Relaxed structures: LaMnAl3

In LaMnAl3, one Mn atom in 7 was replaced by Mg or Co. All runs used one cell of 35 atoms, in which the atoms and the lattice relaxed.

LaMnAl3 (R-3m), relaxed in r2SCAN:
{"group": "R-3m", "cell": {"a": 6.517, "c": 7.985}, "sites": [["Al", "9e", 0, 0.5, 0], ["La", "3a", 0, 0, 0], ["Mn", "3b", 0, 0, 0.5]]}

LaMnAl3 (R-3m), relaxed in PBEsol:
{"group": "R-3m", "cell": {"a": 6.481, "c": 7.941}, "sites": [["Al", "9e", 0, 0.5, 0], ["La", "3a", 0, 0, 0], ["Mn", "3b", 0, 0, 0.5]]}

LaMnAl3 (R-3m), relaxed in r2SCAN+rVV10:
{"group": "R-3m", "cell": {"a": 6.502, "c": 7.966}, "sites": [["Al", "9e", 0, 0.5, 0], ["La", "3a", 0, 0, 0], ["Mn", "3b", 0, 0, 0.5]]}

LaMnAl3 (R-3m), relaxed in HSE06:
{"group": "R-3m", "cell": {"a": 6.475, "c": 7.928}, "sites": [["Al", "9e", 0, 0.5, 0], ["La", "3a", 0, 0, 0], ["Mn", "3b", 0, 0, 0.5]]}

Mg substituting for Mn in LaMnAl3 (R-3m), 1 in 7, relaxed in r2SCAN:
{"group": "R-3", "cell": {"a": 17.513, "c": 8.026}, "sites": [["Al", "9d", 0, 0.5, 0.5], ["Al", "18f", 0.029, 0.8928, 0.8198], ["Al", "18f", 0.0306, 0.4045, 0.8476], ["Al", "18f", 0.0674, 0.2154, 0.4981], ["La", "3b", 0, 0, 0.5], ["La", "18f", 0.0484, 0.812, 0.1661], ["Mg", "3a", 0, 0, 0], ["Mn", "18f", 0.0562, 0.8067, 0.6446]]}

Mg substituting for Mn in LaMnAl3 (R-3m), 1 in 7, relaxed in PBEsol:
{"group": "R-3", "cell": {"a": 17.395, "c": 7.978}, "sites": [["Al", "9d", 0, 0.5, 0.5], ["Al", "18f", 0.0289, 0.8936, 0.8216], ["Al", "18f", 0.0303, 0.4045, 0.8459], ["Al", "18f", 0.0675, 0.215, 0.4983], ["La", "3b", 0, 0, 0.5], ["La", "18f", 0.0486, 0.8113, 0.1673], ["Mg", "3a", 0, 0, 0], ["Mn", "18f", 0.0557, 0.807, 0.646]]}

Mg substituting for Mn in LaMnAl3 (R-3m), 1 in 7, relaxed in r2SCAN+rVV10:
{"group": "R-3", "cell": {"a": 17.465, "c": 8.008}, "sites": [["Al", "9d", 0, 0.5, 0.5], ["Al", "18f", 0.0288, 0.8931, 0.8198], ["Al", "18f", 0.0305, 0.4045, 0.8472], ["Al", "18f", 0.0674, 0.2153, 0.4981], ["La", "3b", 0, 0, 0.5], ["La", "18f", 0.0484, 0.8118, 0.1662], ["Mg", "3a", 0, 0, 0], ["Mn", "18f", 0.0561, 0.8068, 0.645]]}

Mg substituting for Mn in LaMnAl3 (R-3m), 1 in 7, relaxed in HSE06:
{"group": "R-3", "cell": {"a": 17.402, "c": 7.975}, "sites": [["Al", "9d", 0, 0.5, 0.5], ["Al", "18f", 0.029, 0.8923, 0.8195], ["Al", "18f", 0.0299, 0.4041, 0.8477], ["Al", "18f", 0.0679, 0.2158, 0.4983], ["La", "3b", 0, 0, 0.5], ["La", "18f", 0.0482, 0.8123, 0.1655], ["Mg", "3a", 0, 0, 0], ["Mn", "18f", 0.0557, 0.8064, 0.6452]]}

Co substituting for Mn in LaMnAl3 (R-3m), 1 in 7, relaxed in r2SCAN:
{"group": "R-3", "cell": {"a": 17.212, "c": 7.965}, "sites": [["Al", "9d", 0, 0.5, 0.5], ["Al", "18f", 0.0234, 0.9047, 0.8367], ["Al", "18f", 0.024, 0.406, 0.8289], ["Al", "18f", 0.0718, 0.213, 0.5005], ["Co", "3a", 0, 0, 0], ["La", "3b", 0, 0, 0.5], ["La", "18f", 0.0479, 0.8073, 0.1701], ["Mn", "18f", 0.0462, 0.8096, 0.6697]]}

Co substituting for Mn in LaMnAl3 (R-3m), 1 in 7, relaxed in PBEsol:
{"group": "R-3", "cell": {"a": 17.116, "c": 7.922}, "sites": [["Al", "9d", 0, 0.5, 0.5], ["Al", "18f", 0.0234, 0.9048, 0.8367], ["Al", "18f", 0.0238, 0.4059, 0.8289], ["Al", "18f", 0.0719, 0.2131, 0.5006], ["Co", "3a", 0, 0, 0], ["La", "3b", 0, 0, 0.5], ["La", "18f", 0.0479, 0.8074, 0.1699], ["Mn", "18f", 0.046, 0.8096, 0.6698]]}

Co substituting for Mn in LaMnAl3 (R-3m), 1 in 7, relaxed in r2SCAN+rVV10:
{"group": "R-3", "cell": {"a": 17.171, "c": 7.947}, "sites": [["Al", "9d", 0, 0.5, 0.5], ["Al", "18f", 0.0234, 0.9047, 0.8367], ["Al", "18f", 0.0239, 0.406, 0.8289], ["Al", "18f", 0.0718, 0.213, 0.5005], ["Co", "3a", 0, 0, 0], ["La", "3b", 0, 0, 0.5], ["La", "18f", 0.0479, 0.8073, 0.17], ["Mn", "18f", 0.0461, 0.8096, 0.6697]]}

Co substituting for Mn in LaMnAl3 (R-3m), 1 in 7, relaxed in HSE06:
{"group": "R-3", "cell": {"a": 17.101, "c": 7.912}, "sites": [["Al", "9d", 0, 0.5, 0.5], ["Al", "18f", 0.0236, 0.9045, 0.836], ["Al", "18f", 0.0241, 0.406, 0.8292], ["Al", "18f", 0.0718, 0.2131, 0.5005], ["Co", "3a", 0, 0, 0], ["La", "3b", 0, 0, 0.5], ["La", "18f", 0.048, 0.8073, 0.1701], ["Mn", "18f", 0.0463, 0.8096, 0.6693]]}
